Computed properties of Bi2Ga2AlSb5 (R3m)

This crystal was derived from In2Ga2AlP5 (R3m; itself made from GaP by substitution) by replacing P by Sb, then replacing In by Bi.

We optimised the atoms and lattice with plane-wave r2SCAN in our DFT code, keeping the symmetry. For comparison we relaxed it with PBEsol (our DFT code) and the machine-learned potential PET-OMAD-S.

Computing times, on virtual CPUs of a shared AMD EPYC server
Method | k-points | One run
r2SCAN (our DFT code) | 8×8×8 | 2.4 min on 2 CPUs
PBEsol (our DFT code) | 8×8×8 | 2.6 min on 1 CPU
MVS (VASP) | 8×8×8 | not given
LAK (VASP) | 8×8×8 | not given
HISS+SOC (our DFT code) | 5×5×5 | 3.6 min on 16 CPUs
HSE06 (our DFT code) | 8×8×8 | 99 s on 16 CPUs
PET-OMAD-S | n/a | under 1 s on 1 CPU
One run is the wall time to compute the 10-atom cell from scratch, at fixed geometry with those k-points, plus any analysis of its bands, orbitals and charges, which differs between methods.

A machine-learned potential finds that this structure, once disturbed, distorts and gains at least 64 meV per atom.

Formation energy (eV/atom): r2SCAN gives 0.004, PBEsol gives 0.092, PET-OMAD-S gives 0.064
Volume per atom (Å³): r2SCAN gives 34.45, PBEsol gives 33.60, PET-OMAD-S gives 33.48
Highest TO phonon at Γ (cm⁻¹): r2SCAN gives 312, PBEsol gives 307, PET-OMAD-S gives 307

It has no band gap in r2SCAN.

At 0 K, r2SCAN finds a vibration that is very soft or unstable.

The crystal is trigonal (R3m). Its primitive cell in extended XYZ format, in Å:
10
Lattice="2.1833 3.7816 0 -2.1833 3.7816 0 0 -2.521 20.8646" pbc="T T T"
Al 0 2.521 17.037
Sb 0 0 2.46
Sb 0 2.521 7.582
Sb 0 5.042 11.144
Sb 0 0 16.206
Sb 0 2.521 19.772
Ga 0 5.042 20.591
Ga 0 5.042 8.407
Bi 0 2.521 4.042
Bi 0 0 12.731

Al has 4 Sb at 2.65 to 2.73 Å; Ga has 4 Sb at 2.65 to 2.74 Å; Bi has 4 Sb at 2.98 to 3.54 Å.